Relaxed structures: CuGaSe2

In CuGaSe2, every Se atom was replaced by S or Te. Each began in the structure of CuGaSe2, and the atoms and the lattice relaxed within its symmetry.

CuGaSe2 (I-42d), relaxed in PBE (Quantum ESPRESSO):
{"group": "I-42d", "cell": {"a": 5.665, "c": 11.247}, "sites": [["Cu", "4a", 0, 0, 0], ["Ga", "4b", 0, 0, 0.5], ["Se", "8d", 0.2437, 0.75, 0.125]]}

CuGaS2 (I-42d), held on the lattice of CuGaSe2, relaxed in PBE (Quantum ESPRESSO):
{"group": "I-42d", "cell": {"a": 5.665, "c": 11.247}, "sites": [["Cu", "4a", 0, 0, 0], ["Ga", "4b", 0, 0, 0.5], ["S", "8d", 0.2461, 0.75, 0.625]]}
